SrLa3MgIn3 (R3m)

SrLa3MgIn3 was built from Ca4MgIn3 (R-3m) by replacing Ca by La, then replacing 25% of the La by Sr in an ordered pattern.

How was it computed?
r2SCAN: meta-GGA DFT (our DFT code), gave the structure
HSE06: hybrid DFT (our DFT code), at the r2SCAN geometry
PBEsol: plane-wave DFT (our DFT code), relaxed for itself
PET-MAD-S 1.6: machine-learned potential, relaxed for itself

Computing times, on virtual CPUs of a shared AMD EPYC server
Method | k-points | One run
r2SCAN (our DFT code) | 8×8×8 | 3.1 min on 1 CPU
r2SCAN (VASP) | 8×8×8 | not given
PBEsol (our DFT code) | 8×8×8 | 1.9 min on 1 CPU
mBEEF (VASP) | 8×8×8 | not given
r2SCAN+SOC (our DFT code) | 8×8×8 | 5.6 min on 2 CPUs
HSE06 (our DFT code) | 7×7×7 | 3.6 min on 12 CPUs
PET-MAD-S 1.6 | n/a | under 1 s on 1 CPU
One run is the wall time to compute the 8-atom cell from scratch, at fixed geometry with those k-points, plus any analysis of its bands, orbitals and charges, which differs between methods.

HSE06 tends to make a metal's bands too wide and its moments too large, so a GGA is often nearer to measurement. The density of states is a broadened average over interpolated bands, and can be 20% or more from the value at the Fermi level itself.

Where are the atoms?
The crystal is trigonal (R3m). Its primitive cell in POSCAR format:
SrLa3MgIn3
1.0
5.6416 0 0
-2.8208 -4.8858 0
0 3.2572 -9.2443
Mg Sr La In
1 1 3 3
Direct
0.0019 0.0039 0.0058
0.8731 0.7462 0.6193
0.1305 0.2609 0.3914
0.6183 0.2367 0.855
0.3781 0.7563 0.1344
0.4971 0.9942 0.4912
0.7419 0.4838 0.2257
0.259 0.5181 0.7771

What does the calculation predict?
Property | r2SCAN | HSE06 | PBEsol | PET-MAD-S 1.6
Formation energy (eV/atom) | −0.513 | n/a | −0.412 | −0.503
Volume per atom (Å³) | 31.85 | n/a | 30.33 | 31.49
Bulk modulus (GPa) | n/a | n/a | n/a | 40
Density of states within 0.4 eV of E_F (states/eV per atom) | 0.64 | 0.52 | 0.78 | n/a

It has no band gap in r2SCAN, and the states at the Fermi level are mainly La d and In p. It has none in HSE06 either.

What is known of its stability?
At 0 K, PET-MAD-S 1.6 finds no imaginary vibration in a supercell of 32 atoms.